CuBiO2 (Pnma)

CuBiO2 was modelled from CuBiS2 (Pnma) by replacing S by O.

VASP relaxed the cell in PBEsol, with PBE PAW potentials (O, Cu, Bi_d), a 520 eV cutoff, Gaussian smearing of 0.02 eV. That geometry also served for the hybrid HSE06+D3(BJ) (VASP) and PBE+U (GPAW; U = 5.0 eV on Cu 3d).

Computing times, on virtual CPUs of a shared server
Method | k-points | One run
PBEsol (VASP) | 5×8×2 | not given
PBE+U (GPAW) | 5×8×2 | 4 min on 8 CPUs
HSE06+D3(BJ) (VASP) | 3×4×1 | not given
One run is the wall time to compute the 16-atom cell from scratch, at fixed geometry with those k-points, plus any analysis of its bands, orbitals and charges, which differs between methods.

A machine-learned potential finds that this structure, once disturbed, distorts and gains at least 36 meV per atom. The HSE06+D3(BJ) k-mesh misses a band edge, which was reached by a step of 0.08 eV along the PBEsol bands. Spin-orbit coupling is left out of the properties listed below, though the crystal holds Bi. In PBEsol, the conduction edge lies off the points of symmetry and was only roughly located, which at times puts the electron mass 10% or more off. In PBEsol, the valence edge lies off the points of symmetry and was only roughly located, which at times puts the hole mass 10% or more off.

{"space_group": "Pnma (No. 62)", "abc_angstrom": [5.3, 3.556, 12.145], "angles": [90, 90, 90], "sites": [["O", "4c", 0.3296, 0.25, 0.3156], ["O", "4c", 0.1474, 0.25, 0.5886], ["Cu", "4c", 0.2141, 0.25, 0.1571], ["Bi", "4c", 0.2437, 0.25, 0.9228]]}

Cu has 4 O at 2.02 to 2.10 Å; Bi has 3 O at 2.14 to 2.24 Å.

Band gap (eV): PBEsol gives 0.55, HSE06+D3(BJ) gives 1.53, PBE+U gives 0.97
Formation energy (eV/atom): PBEsol gives −0.769
Volume per atom (Å³): PBEsol gives 14.31
Harmonic-mean electron mass (m_e): PBEsol gives 0.831
Harmonic-mean hole mass (m_e): PBEsol gives 2.22

In PBEsol the gap is direct; the valence edge is mainly Cu d; the conduction edge is mainly Cu d and Bi p.

At 0 K, the machine-learned potential MACE-MPA-0 finds no imaginary vibration in a supercell of 64 atoms.